Relaxed structures: RuO2

Hydrostatic pressure was applied to RuO2. The atoms and the lattice relaxed at each pressure.

RuO2 (P42/mnm), at 1.5 GPa, relaxed in PBE (VASP):
{"group": "P4_2/mnm", "cell": {"a": 4.513, "c": 3.118}, "sites": [["O", "4f", 0.1943, 0.8057, 0.5], ["Ru", "2a", 0, 0, 0]]}

RuO2 (P42/mnm), at 3 GPa, relaxed in PBE (VASP):
{"group": "P4_2/mnm", "cell": {"a": 4.503, "c": 3.115}, "sites": [["O", "4f", 0.1943, 0.8057, 0.5], ["Ru", "2a", 0, 0, 0]]}

RuO2 (P42/mnm), at 4.5 GPa, relaxed in PBE (VASP):
{"group": "P4_2/mnm", "cell": {"a": 4.493, "c": 3.111}, "sites": [["O", "4f", 0.1943, 0.8057, 0.5], ["Ru", "2a", 0, 0, 0]]}

RuO2 (P42/mnm), at 4.5 GPa, relaxed in PBEsol (Quantum ESPRESSO):
{"group": "P4_2/mnm", "cell": {"a": 4.439, "c": 3.084}, "sites": [["O", "4f", 0.1938, 0.8062, 0.5], ["Ru", "2a", 0, 0, 0]]}

RuO2 (P42/mnm), at 4.5 GPa, relaxed in r2SCAN (VASP):
{"group": "P4_2/mnm", "cell": {"a": 4.455, "c": 3.103}, "sites": [["O", "4f", 0.1945, 0.8055, 0.5], ["Ru", "2a", 0, 0, 0]]}
